Relaxed structures: PtSi

In PtSi, a fraction x of the Pt atoms was replaced by Pd. Every composition used one cell of 8 atoms with 4 of these sites, and the atoms and the lattice relaxed.

PtSi (Pnma), relaxed in r2SCAN (our DFT code):
{"group": "Pnma", "cell": {"a": 5.617, "b": 3.613, "c": 5.943}, "sites": [["Pt", "4c", 0.0068, 0.25, 0.8065], ["Si", "4c", 0.1774, 0.75, 0.5825]]}

PtSi (Pnma), relaxed in r2SCAN+rVV10+SOC (our DFT code):
{"group": "Pnma", "cell": {"a": 5.592, "b": 3.606, "c": 5.916}, "sites": [["Pt", "4c", 0.0054, 0.25, 0.8073], ["Si", "4c", 0.1767, 0.75, 0.583]]}

PtSi (Pnma), relaxed in rMS-RPBEl (VASP):
{"group": "Pnma", "cell": {"a": 5.58, "b": 3.62, "c": 5.911}, "sites": [["Pt", "4c", 0.0015, 0.25, 0.8084], ["Si", "4c", 0.1774, 0.75, 0.585]]}

PtSi (Pnma), relaxed in HSE06 (our DFT code):
{"group": "Pnma", "cell": {"a": 5.597, "b": 3.596, "c": 5.931}, "sites": [["Pt", "4c", 0.0059, 0.25, 0.8074], ["Si", "4c", 0.1777, 0.75, 0.5832]]}

PtSi (Pnma), relaxed in HISS (our DFT code):
{"group": "Pnma", "cell": {"a": 5.571, "b": 3.584, "c": 5.909}, "sites": [["Pt", "4c", 0.0064, 0.25, 0.8079], ["Si", "4c", 0.1766, 0.75, 0.5827]]}

PdPt3Si4 (Pm), relaxed in r2SCAN (our DFT code):
{"group": "Pm", "cell": {"a": 5.594, "b": 3.59, "c": 5.975, "beta": 90.11}, "sites": [["Pd", "1b", 0.5033, 0.5, 0.306], ["Pt", "1a", 0.4961, 0, 0.6897], ["Pt", "1a", 0.9974, 0, 0.8077], ["Pt", "1b", 0.0036, 0.5, 0.1965], ["Si", "1a", 0.1751, 0, 0.4194], ["Si", "1a", 0.6812, 0, 0.0803], ["Si", "1b", 0.3223, 0.5, 0.9185], ["Si", "1b", 0.8211, 0.5, 0.582]]}

PdPt3Si4 (Pm), relaxed in HISS (our DFT code):
{"group": "Pm", "cell": {"a": 5.582, "b": 3.534, "c": 5.955, "beta": 90.06}, "sites": [["Pd", "1b", 0.5034, 0.5, 0.3069], ["Pt", "1a", 0.4957, 0, 0.6894], ["Pt", "1a", 0.9974, 0, 0.8085], ["Pt", "1b", 0.0033, 0.5, 0.1953], ["Si", "1a", 0.1749, 0, 0.4203], ["Si", "1a", 0.6806, 0, 0.0793], ["Si", "1b", 0.3226, 0.5, 0.92], ["Si", "1b", 0.822, 0.5, 0.5803]]}

PdPtSi2 (Pmn21), relaxed in r2SCAN (our DFT code):
{"group": "Pmn2_1", "cell": {"a": 3.562, "b": 5.575, "c": 6.011}, "sites": [["Pd", "2a", 0, 0.7502, 0.8074], ["Pt", "2a", 0, 0.2515, 0.6926], ["Si", "2a", 0, 0.0681, 0.0792], ["Si", "2a", 0, 0.5749, 0.4208]]}

PdPtSi2 (Pmn21), relaxed in r2SCAN+rVV10+SOC (our DFT code):
{"group": "Pmn2_1", "cell": {"a": 3.555, "b": 5.556, "c": 5.985}, "sites": [["Pd", "2a", 0, 0.7491, 0.8081], ["Pt", "2a", 0, 0.2505, 0.6921], ["Si", "2a", 0, 0.0686, 0.0795], ["Si", "2a", 0, 0.5753, 0.4203]]}

PdPtSi2 (Pmn21), relaxed in rMS-RPBEl (VASP):
{"group": "Pmn2_1", "cell": {"a": 3.577, "b": 5.55, "c": 5.966}, "sites": [["Pd", "2a", 0, 0.7467, 0.809], ["Pt", "2a", 0, 0.2479, 0.691], ["Si", "2a", 0, 0.0684, 0.0822], ["Si", "2a", 0, 0.5749, 0.4178]]}

PdPtSi2 (Pmn21), relaxed in HSE06 (our DFT code):
{"group": "Pmn2_1", "cell": {"a": 3.52, "b": 5.596, "c": 5.999}, "sites": [["Pd", "2a", 0, 0.7496, 0.8079], ["Pt", "2a", 0, 0.251, 0.6921], ["Si", "2a", 0, 0.0678, 0.0787], ["Si", "2a", 0, 0.5738, 0.4212]]}

PdPtSi2 (Pmn21), relaxed in HISS (our DFT code):
{"group": "Pmn2_1", "cell": {"a": 3.503, "b": 5.578, "c": 5.985}, "sites": [["Pd", "2a", 0, 0.7501, 0.8082], ["Pt", "2a", 0, 0.2514, 0.6922], ["Si", "2a", 0, 0.0686, 0.0778], ["Si", "2a", 0, 0.5746, 0.4219]]}

Pd3PtSi4 (Pm), relaxed in r2SCAN (our DFT code):
{"group": "Pm", "cell": {"a": 5.569, "b": 3.515, "c": 6.07, "beta": 90.03}, "sites": [["Pd", "1a", 0.0014, 0, 0.8048], ["Pd", "1a", 0.5005, 0, 0.6928], ["Pd", "1b", 0.4985, 0.5, 0.3112], ["Pt", "1b", 0.9988, 0.5, 0.1912], ["Si", "1a", 0.1749, 0, 0.4222], ["Si", "1a", 0.6801, 0, 0.0765], ["Si", "1b", 0.3235, 0.5, 0.9256], ["Si", "1b", 0.8222, 0.5, 0.5756]]}

Pd3PtSi4 (Pm), relaxed in PBEsol (our DFT code):
{"group": "Pm", "cell": {"a": 5.539, "b": 3.51, "c": 6.02, "beta": 90.02}, "sites": [["Pd", "1a", 0.004, 0, 0.8069], ["Pd", "1a", 0.5034, 0, 0.6908], ["Pd", "1b", 0.4959, 0.5, 0.3124], ["Pt", "1b", 0.9964, 0.5, 0.1898], ["Si", "1a", 0.1756, 0, 0.4211], ["Si", "1a", 0.6792, 0, 0.0782], ["Si", "1b", 0.3235, 0.5, 0.9227], ["Si", "1b", 0.8219, 0.5, 0.5781]]}

Pd3PtSi4 (Pm), relaxed in HISS (our DFT code):
{"group": "Pm", "cell": {"a": 5.578, "b": 3.461, "c": 6.03, "beta": 90.01}, "sites": [["Pd", "1a", 0.0016, 0, 0.8059], ["Pd", "1a", 0.5008, 0, 0.6922], ["Pd", "1b", 0.4981, 0.5, 0.312], ["Pt", "1b", 0.9985, 0.5, 0.1902], ["Si", "1a", 0.1748, 0, 0.423], ["Si", "1a", 0.6799, 0, 0.0757], ["Si", "1b", 0.3236, 0.5, 0.9265], ["Si", "1b", 0.8227, 0.5, 0.5744]]}

PdSi (Pnma), relaxed in r2SCAN+rVV10+SOC (our DFT code):
{"group": "Pnma", "cell": {"a": 5.554, "b": 3.446, "c": 6.118}, "sites": [["Pd", "4c", 0.0037, 0.75, 0.1905], ["Si", "4c", 0.1754, 0.75, 0.5725]]}

PdSi (Pnma), relaxed in rMS-RPBEl (VASP):
{"group": "Pnma", "cell": {"a": 5.565, "b": 3.461, "c": 6.098}, "sites": [["Pd", "4c", 0.0053, 0.75, 0.1903], ["Si", "4c", 0.1766, 0.75, 0.5744]]}
